Computed properties of HfPdBi (P-62m)

HfPdBi was built from HfPdAs (P-62m) by replacing As by Bi.

Structure relaxed by r2SCAN in the program VASP. Also run on that structure: the hybrid HSE06 (VASP). Relaxed separately: PBEsol (VASP) and the machine-learned potential PET-OMat-S.

Computing times, on virtual CPUs of a shared Intel Xeon server
Method | k-points | One run
r2SCAN (VASP) | 6×6×9 | not given
r2SCAN (GPAW) | 6×6×9 | 15 min on 8 CPUs
PBEsol (VASP) | 6×6×9 | not given
LAK (VASP) | 6×6×9 | not given
TM (VASP) | 6×6×9 | not given
HSE06 (VASP) | 6×6×8 | not given
PET-OMat-S | n/a | under 1 s on 1 CPU
One run is the wall time to compute the 9-atom cell from scratch, at fixed geometry with those k-points, plus any analysis of its bands, orbitals and charges, which differs between methods. HSE06 (VASP) takes its exact exchange from every second k-point along each axis.

A machine-learned potential finds that this structure, once disturbed, distorts and gains at least 71 meV per atom. HSE06 tends to make a metal's bands too wide and its moments too large, so a GGA is often nearer to measurement. The density of states is a broadened average over interpolated bands, and can be 20% or more from the value at the Fermi level itself.

data_HfPdBi
_symmetry_space_group_name_H-M 'P-62m'
_symmetry_Int_Tables_number 189
_cell_length_a 7.164
_cell_length_b 7.164
_cell_length_c 4.221
_cell_angle_alpha 90
_cell_angle_beta 90
_cell_angle_gamma 120
loop_
_atom_site_label
_atom_site_fract_x
_atom_site_fract_y
_atom_site_fract_z
Bi1 0 0 0
Bi2 0.3333 0.6667 0.5
Pd1 0 0.2598 0.5
Hf1 0 0.5864 0

At 0 K, PET-OMat-S finds it unstable, with imaginary vibration at the zone centre (down to 36i cm⁻¹).

Formation energy (eV/atom): r2SCAN gives −0.192, PBEsol gives −0.234, PET-OMat-S gives −0.186
Volume per atom (Å³): r2SCAN gives 20.84, PBEsol gives 20.36, PET-OMat-S gives 21.26
Density of states at E_F (states/eV per atom): r2SCAN gives 0.74, HSE06 gives 0.64, PBEsol gives 0.75

It has no band gap in r2SCAN, and the states at the Fermi level are mainly Hf d and Pd d. It has none in HSE06 either. LAK in the program VASP disagrees on the formation energy, giving 0.010 eV/atom.